Cubic NiTaF6 from first principles

This crystal was built from FeNbF6 (P-1) by replacing Nb by Ta, then replacing Fe by Ni.

Structure relaxed by r2SCAN in our DFT code. Relaxed separately: PBEsol (our DFT code).

Computing times, on virtual CPUs of a shared AMD EPYC server
Method | k-points | One run
r2SCAN (our DFT code) | 9×9×9 | 65 s on 1 CPU
PBEsol (our DFT code) | 9×9×9 | 37 s on 1 CPU
mBEEF (VASP) | 9×9×9 | not given
r2SCAN+rVV10 (our DFT code) | 9×9×9 | 80 s on 2 CPUs
PBEsol+DMFT (w2dynamics) | 10×10×10 | not given
One run is the wall time to compute the 8-atom cell from scratch, at fixed geometry with those k-points, plus any analysis of its bands, orbitals and charges, which differs between methods. DMFT's k-points and times are for primitive cells, which can have fewer atoms, and one run covers its bands and all the iterations of its loop.

A machine-learned potential finds that this structure, once disturbed, distorts and gains at least 8 meV per atom. r2SCAN tends to overstate a metal's moments. r2SCAN often misses the gap of magnetic compounds like this one. The density of states is a broadened average over interpolated bands, and can be 20% or more from the value at the Fermi level itself. Bulk NiTaF6 was computed with parallel spins. At its relaxed geometry under PBEsol, the lower of two antiparallel starts ends within 15 meV per magnetic atom, so the true order is left open. That test may not hold for r2SCAN, which finds much larger moments.

The crystal is cubic (Fm-3m). Its primitive cell in extended XYZ format, in Å:
8
Lattice="-4.0058 2.8325 -2.8325 4.0058 2.8325 2.8325 4.0058 -2.8325 -2.8325" pbc="T T T"
F 4.006 -1.377 -1.377
F 4.006 1.377 1.377
F 2.059 0 0
F 5.953 0 0
F 0 1.456 -1.456
F 4.006 1.377 -1.377
Ni 0 0 0
Ta 4.006 0 0

Formation energy (eV/atom): r2SCAN gives −2.829
Spin moment per atom (μB): r2SCAN gives 0.26, PBEsol gives 0.13
Volume per atom (Å³): r2SCAN gives 16.07
Density of states at E_F (states/eV per atom): r2SCAN gives 1.49, PBEsol gives 0.98

It has no band gap in r2SCAN, and the states at the Fermi level are mainly Ta d and Ni d. In VASP, PBEsol gives a density of states at E_F of 1.16 states/eV per atom (while in our DFT code it gives 0.98 states/eV per atom). mBEEF in the program VASP disagrees on the density of states at E_F, giving 2.32 states/eV per atom. The machine-learned potential PET-OMat-S disagrees on the volume per atom, giving 17.85 Å³. The hybrid HSE06 in our DFT code has no result, as its electronic state failed the program's own checks. The hybrid HSE06 in the program VASP has no result, as it failed a test of convergence. Dynamical mean-field theory (PBEsol+DMFT in w2dynamics; U = 8.9 eV and J = 0.93 eV on Ni d; a static U of 12 eV on F p) describes the paramagnet at 600 K. Such results depend on U and J, and some true Mott insulators stay metals. The paramagnet is a metal whose quasiparticles are damped, so its mass enhancement is rough. It has a mass enhancement of 1.0 and unscreened d moments of up to 2.0 μB.

At 0 K, r2SCAN finds it unstable, with imaginary vibration at the zone centre (down to 1010i cm⁻¹).